Relaxed structures: Mg2Cd3Se2Te3

In Mg2Cd3Se2Te3, a fraction x of the Se atoms was replaced by S. Every composition used one cell of 20 atoms with 4 of these sites, and the atoms and the lattice relaxed.

Mg2Cd3Se2Te3 (F222), relaxed in HSE06 (VASP):
{"group": "F222", "cell": {"a": 6.359, "b": 6.359, "c": 31.687}, "sites": [["Cd", "4b", 0, 0, 0.5], ["Cd", "8g", 0, 0, 0.0927], ["Mg", "8g", 0, 0, 0.3019], ["Se", "8h", 0.25, 0.25, 0.0462], ["Te", "4c", 0.25, 0.25, 0.25], ["Te", "8h", 0.25, 0.25, 0.6465]]}

Mg2Cd3Se2Te3 (started in F222), relaxed in PBEsol (VASP):
{"group": "I-4m2", "cell": {"a": 4.47, "c": 31.411}, "sites": [["Cd", "2b", 0, 0, 0.5], ["Cd", "4e", 0, 0, 0.0919], ["Mg", "4e", 0, 0, 0.3025], ["Se", "4f", 0, 0.5, 0.5458], ["Te", "2d", 0, 0.5, 0.75], ["Te", "4f", 0, 0.5, 0.1454]]}

Mg2Cd3Se2Te3 (started in F222), relaxed in r2SCAN (VASP):
{"group": "I-4m2", "cell": {"a": 4.503, "c": 31.549}, "sites": [["Cd", "2b", 0, 0, 0.5], ["Cd", "4e", 0, 0, 0.0924], ["Mg", "4e", 0, 0, 0.3021], ["Se", "4f", 0, 0.5, 0.546], ["Te", "2d", 0, 0.5, 0.75], ["Te", "4f", 0, 0.5, 0.1463]]}

Mg4Cd6Se3STe6 (C2), relaxed in PBEsol (VASP):
{"group": "C2", "cell": {"a": 6.297, "b": 31.243, "c": 6.297, "beta": 90.01}, "sites": [["Cd", "4c", 0.2427, 0.1601, 0.2576], ["Cd", "4c", 0.244, 0.248, 0.7439], ["Cd", "4c", 0.2483, 0.8408, 0.752], ["Mg", "4c", 0.2483, 0.5536, 0.2478], ["Mg", "4c", 0.25, 0.9475, 0.2524], ["S", "2b", 0, 0.2044, 0.5], ["Se", "2a", 0, 0.2942, 0], ["Se", "2a", 0, 0.7041, 0], ["Se", "2b", 0, 0.7943, 0.5], ["Te", "2a", 0, 0.1062, 0], ["Te", "2a", 0, 0.5, 0], ["Te", "2a", 0, 0.8953, 0], ["Te", "2b", 0, 0.001, 0.5], ["Te", "2b", 0, 0.3943, 0.5], ["Te", "2b", 0, 0.6061, 0.5]]}

Mg4Cd6Se3STe6 (C2), relaxed in r2SCAN (VASP):
{"group": "C2", "cell": {"a": 6.346, "b": 31.368, "c": 6.346, "beta": 90.01}, "sites": [["Cd", "4c", 0.243, 0.6597, 0.7572], ["Cd", "4c", 0.2441, 0.748, 0.2439], ["Cd", "4c", 0.2484, 0.3413, 0.252], ["Mg", "4c", 0.2486, 0.0531, 0.7482], ["Mg", "4c", 0.2499, 0.9479, 0.2481], ["S", "2a", 0, 0.7042, 0], ["Se", "2a", 0, 0.2945, 0], ["Se", "2b", 0, 0.2039, 0.5], ["Se", "2b", 0, 0.7944, 0.5], ["Te", "2a", 0, 0.1052, 0], ["Te", "2a", 0, 0.5009, 0], ["Te", "2a", 0, 0.8953, 0], ["Te", "2b", 0, 0.0001, 0.5], ["Te", "2b", 0, 0.3962, 0.5], ["Te", "2b", 0, 0.6053, 0.5]]}

Mg2Cd3SeSTe3 (C2221), relaxed in PBEsol (VASP):
{"group": "C222_1", "cell": {"a": 6.274, "b": 31.079, "c": 6.272}, "sites": [["Cd", "4a", 0.2388, 0.5, 0.5], ["Cd", "8c", 0.2441, 0.4112, 0.01], ["Mg", "8c", 0.2482, 0.1964, 0.0047], ["S", "4b", 0, 0.4562, 0.25], ["Se", "4b", 0, 0.0445, 0.25], ["Te", "4b", 0, 0.1438, 0.75], ["Te", "4b", 0, 0.2511, 0.25], ["Te", "4b", 0, 0.3573, 0.75]]}

Mg4Cd6SeS3Te6 (C2), relaxed in PBEsol (VASP):
{"group": "C2", "cell": {"a": 6.25, "b": 30.902, "c": 6.251, "beta": 90.0}, "sites": [["Cd", "4c", 0.2422, 0.6623, 0.758], ["Cd", "4c", 0.2447, 0.752, 0.2443], ["Cd", "4c", 0.2484, 0.3367, 0.2523], ["Mg", "4c", 0.2482, 0.0536, 0.7477], ["Mg", "4c", 0.2499, 0.4454, 0.7525], ["S", "2a", 0, 0.2941, 0], ["S", "2a", 0, 0.7077, 0], ["S", "2b", 0, 0.794, 0.5], ["Se", "2b", 0, 0.2071, 0.5], ["Te", "2a", 0, 0.1072, 0], ["Te", "2a", 0, 0.5, 0], ["Te", "2a", 0, 0.8912, 0], ["Te", "2b", 0, 0.3922, 0.5], ["Te", "2b", 0, 0.6073, 0.5], ["Te", "2b", 0, 0.9989, 0.5]]}

Mg4Cd6SeS3Te6 (C2), relaxed in r2SCAN (VASP):
{"group": "C2", "cell": {"a": 6.304, "b": 30.984, "c": 6.304, "beta": 90.0}, "sites": [["Cd", "4c", 0.2426, 0.6619, 0.7575], ["Cd", "4c", 0.2446, 0.752, 0.2444], ["Cd", "4c", 0.2485, 0.3372, 0.252], ["Mg", "4c", 0.2485, 0.0532, 0.7482], ["Mg", "4c", 0.2499, 0.9458, 0.2481], ["S", "2a", 0, 0.2943, 0], ["S", "2a", 0, 0.7075, 0], ["S", "2b", 0, 0.7942, 0.5], ["Se", "2b", 0, 0.207, 0.5], ["Te", "2a", 0, 0.1063, 0], ["Te", "2a", 0, 0.4999, 0], ["Te", "2a", 0, 0.8922, 0], ["Te", "2b", 0, 0.3931, 0.5], ["Te", "2b", 0, 0.6064, 0.5], ["Te", "2b", 0, 0.9991, 0.5]]}

Mg2Cd3S2Te3 (I-4m2), relaxed in HSE06 (VASP):
{"group": "I-4m2", "cell": {"a": 4.429, "c": 31.03}, "sites": [["Cd", "2b", 0, 0, 0.5], ["Cd", "4e", 0, 0, 0.0866], ["Mg", "4e", 0, 0, 0.304], ["S", "4f", 0, 0.5, 0.543], ["Te", "2d", 0, 0.5, 0.75], ["Te", "4f", 0, 0.5, 0.1425]]}

Mg2Cd3S2Te3 (started in I-4m2), relaxed in PBEsol (VASP):
{"group": "F222", "cell": {"a": 6.226, "b": 6.228, "c": 30.731}, "sites": [["Cd", "4b", 0, 0, 0.5], ["Cd", "8g", 0, 0, 0.0855], ["Mg", "8g", 0, 0, 0.3047], ["S", "8h", 0.25, 0.25, 0.0424], ["Te", "4c", 0.25, 0.25, 0.25], ["Te", "8h", 0.25, 0.25, 0.6411]]}

Mg2Cd3S2Te3 (I-4m2), relaxed in r2SCAN (VASP):
{"group": "I-4m2", "cell": {"a": 4.444, "c": 30.785}, "sites": [["Cd", "2a", 0, 0, 0], ["Cd", "4e", 0, 0, 0.414], ["Mg", "4e", 0, 0, 0.1957], ["S", "4f", 0, 0.5, 0.0426], ["Te", "2c", 0, 0.5, 0.25], ["Te", "4f", 0, 0.5, 0.642]]}
